Relaxed structures: InGa3Al2As6

In InGa3Al2As6, every As atom was replaced by P or Sb. Each began in the structure of InGa3Al2As6, and the atoms and the lattice relaxed within its symmetry.

InGa3Al2As6 (Cm), relaxed in PBE (VASP):
{"group": "Cm", "cell": {"a": 21.36, "b": 4.115, "c": 7.125, "beta": 109.44}, "sites": [["Al", "2a", 0.3348, 0, 0.9999], ["Al", "2a", 0.4982, 0.5, 0.0008], ["As", "2a", 0.1202, 0, 0.1341], ["As", "2a", 0.1228, 0.5, 0.6093], ["As", "2a", 0.2915, 0, 0.626], ["As", "2a", 0.2985, 0.5, 0.1317], ["As", "2a", 0.4575, 0, 0.1211], ["As", "2a", 0.4594, 0.5, 0.628], ["Ga", "2a", 0.1664, 0, 0.4992], ["Ga", "2a", 0.3347, 0.5, 0.5043], ["Ga", "2a", 0.4986, 0, 0.4954], ["In", "2a", 0.1673, 0.5, 0.0002]]}

InGa3Al2P6 (Cm), held on the lattice of InGa3Al2As6, relaxed in PBE (VASP):
{"group": "Cm", "cell": {"a": 21.36, "b": 4.115, "c": 7.125, "beta": 109.44}, "sites": [["Al", "2a", 0.3354, 0, 0.0007], ["Al", "2a", 0.4983, 0.5, 0.0013], ["Ga", "2a", 0.1658, 0, 0.4976], ["Ga", "2a", 0.3348, 0.5, 0.5032], ["Ga", "2a", 0.499, 0, 0.4963], ["In", "2a", 0.1669, 0.5, 0.0007], ["P", "2a", 0.12, 0, 0.1339], ["P", "2a", 0.1229, 0.5, 0.6097], ["P", "2a", 0.2916, 0, 0.6265], ["P", "2a", 0.2984, 0.5, 0.1303], ["P", "2a", 0.4576, 0, 0.1211], ["P", "2a", 0.4593, 0.5, 0.6287]]}
